Relaxed structures: Ru

One point defect at a time was put into pure Ru: Ru vacancy; Ru interstitial; C interstitial. The perfect cell has 36 atoms. Its lattice was held, and the atoms relaxed.

A neutral Ru interstitial in Ru (P63/mmc), 36-atom cell, relaxed in PBEsol (Quantum ESPRESSO):
37
Lattice="8.0734 0 0 -4.0367 6.9918 0 0 0 8.4821" pbc="T T T"
Ru 2.637 6.276 1.019
Ru 5.356 1.581 1.098
Ru -1.363 3.86 1.137
Ru 1.319 3.9 1.084
Ru 4.038 3.901 1.052
Ru -2.695 6.226 1.122
Ru 0.034 6.268 1.075
Ru 2.8 1.622 1.205
Ru -0.194 1.615 1.286
Ru 3.814 5.426 2.983
Ru -1.211 5.416 3.086
Ru 1.338 0.817 3.177
Ru 4.064 0.781 3.229
Ru 0.004 3.131 3.248
Ru 5.356 3.149 3.228
Ru 2.676 3.172 3.169
Ru 1.32 5.467 3.21
Ru 6.681 0.778 3.275
Ru -2.839 5.778 4.73
Ru 2.795 1.712 5.182
Ru -0.011 1.565 5.307
Ru 5.392 1.583 5.34
Ru -1.298 3.871 5.328
Ru 1.347 3.902 5.342
Ru 0.041 6.214 5.327
Ru 2.67 6.228 5.345
Ru 3.959 3.865 5.39
Ru -2.235 6.967 6.361
Ru 6.706 0.817 7.44
Ru 5.383 3.136 7.446
Ru -0.068 3.158 7.418
Ru 1.358 5.457 7.447
Ru 4.059 0.821 7.455
Ru 2.724 3.158 7.471
Ru 4.019 5.473 7.486
Ru -1.222 5.319 7.616
Ru 1.214 1.211 7.987
